Relaxed structures: La2Ti2O7

Biaxial strain was applied to La2Ti2O7 in the (110) plane. Positive strain is tensile. Indices refer to the conventional cell of the ordered crystal (Fd-3m). The atoms and the rest of the lattice relaxed, so that the only stress is the imposed one.

La2Ti2O7 (Fd-3m), +1% biaxial strain in the (110) plane, relaxed in r2SCAN (VASP):
{"group": "Imma", "cell": {"a": 7.319, "b": 7.449, "c": 10.534}, "sites": [["La", "4a", 0, 0, 0], ["La", "4d", 0.25, 0.25, 0.75], ["O", "4e", 0, 0.25, 0.1783], ["O", "4e", 0, 0.25, 0.5721], ["O", "4e", 0, 0.25, 0.8766], ["O", "16j", 0.1976, 0.0529, 0.3749], ["Ti", "4b", 0, 0, 0.5], ["Ti", "4c", 0.25, 0.25, 0.25]]}

La2Ti2O7 (Fd-3m), +1% biaxial strain in the (110) plane, relaxed in PBEsol (GPAW):
{"group": "Imma", "cell": {"a": 7.283, "b": 7.414, "c": 10.485}, "sites": [["La", "4a", 0, 0, 0], ["La", "4d", 0.25, 0.25, 0.75], ["O", "4e", 0, 0.25, 0.1774], ["O", "4e", 0, 0.25, 0.5727], ["O", "4e", 0, 0.25, 0.8766], ["O", "16j", 0.1983, 0.0522, 0.3748], ["Ti", "4b", 0, 0, 0.5], ["Ti", "4c", 0.25, 0.25, 0.25]]}

La2Ti2O7 (Fd-3m), +2% biaxial strain in the (110) plane, relaxed in r2SCAN (VASP):
{"group": "Imma", "cell": {"a": 7.268, "b": 7.523, "c": 10.638}, "sites": [["La", "4a", 0, 0, 0], ["La", "4d", 0.25, 0.25, 0.75], ["O", "4e", 0, 0.25, 0.1792], ["O", "4e", 0, 0.25, 0.572], ["O", "4e", 0, 0.25, 0.878], ["O", "16j", 0.1978, 0.0532, 0.3749], ["Ti", "4b", 0, 0, 0.5], ["Ti", "4c", 0.25, 0.25, 0.25]]}

La2Ti2O7 (Fd-3m), +2% biaxial strain in the (110) plane, relaxed in PBEsol (GPAW):
{"group": "Imma", "cell": {"a": 7.231, "b": 7.487, "c": 10.588}, "sites": [["La", "4a", 0, 0, 0], ["La", "4c", 0.25, 0.25, 0.25], ["O", "4e", 0, 0.25, 0.1219], ["O", "4e", 0, 0.25, 0.4274], ["O", "4e", 0, 0.25, 0.8219], ["O", "16j", 0.1984, 0.0525, 0.6252], ["Ti", "4b", 0, 0, 0.5], ["Ti", "4d", 0.25, 0.25, 0.75]]}

La2Ti2O7 (Fd-3m), +3% biaxial strain in the (110) plane, relaxed in r2SCAN (VASP):
{"group": "Imma", "cell": {"a": 7.22, "b": 7.596, "c": 10.743}, "sites": [["La", "4a", 0, 0, 0], ["La", "4c", 0.25, 0.25, 0.25], ["O", "4e", 0, 0.25, 0.1208], ["O", "4e", 0, 0.25, 0.4278], ["O", "4e", 0, 0.25, 0.8197], ["O", "16j", 0.1981, 0.0536, 0.6249], ["Ti", "4b", 0, 0, 0.5], ["Ti", "4d", 0.25, 0.25, 0.75]]}

La2Ti2O7 (Fd-3m), +3% biaxial strain in the (110) plane, relaxed in PBEsol (GPAW):
{"group": "Imma", "cell": {"a": 7.183, "b": 7.561, "c": 10.692}, "sites": [["La", "4a", 0, 0, 0], ["La", "4c", 0.25, 0.25, 0.25], ["O", "4e", 0, 0.25, 0.1206], ["O", "4e", 0, 0.25, 0.4274], ["O", "4e", 0, 0.25, 0.821], ["O", "16j", 0.1986, 0.053, 0.6251], ["Ti", "4b", 0, 0, 0.5], ["Ti", "4d", 0.25, 0.25, 0.75]]}

La2Ti2O7 (Fd-3m), +3% biaxial strain in the (110) plane, other dimensions held, relaxed in r2SCAN (VASP):
{"group": "Imma", "cell": {"a": 7.375, "b": 7.596, "c": 10.743}, "sites": [["La", "4a", 0, 0, 0], ["La", "4d", 0.25, 0.25, 0.75], ["O", "4e", 0, 0.25, 0.1806], ["O", "4e", 0, 0.25, 0.572], ["O", "4e", 0, 0.25, 0.8774], ["O", "16j", 0.1974, 0.0539, 0.3753], ["Ti", "4b", 0, 0, 0.5], ["Ti", "4c", 0.25, 0.25, 0.25]]}

La2Ti2O7 (Fd-3m), +3% biaxial strain in the (110) plane, other dimensions held, relaxed in PBEsol (GPAW):
{"group": "Imma", "cell": {"a": 7.34, "b": 7.561, "c": 10.692}, "sites": [["La", "4a", 0, 0, 0], ["La", "4c", 0.25, 0.25, 0.25], ["O", "4e", 0, 0.25, 0.1225], ["O", "4e", 0, 0.25, 0.4274], ["O", "4e", 0, 0.25, 0.8203], ["O", "16j", 0.198, 0.0533, 0.6248], ["Ti", "4b", 0, 0, 0.5], ["Ti", "4d", 0.25, 0.25, 0.75]]}
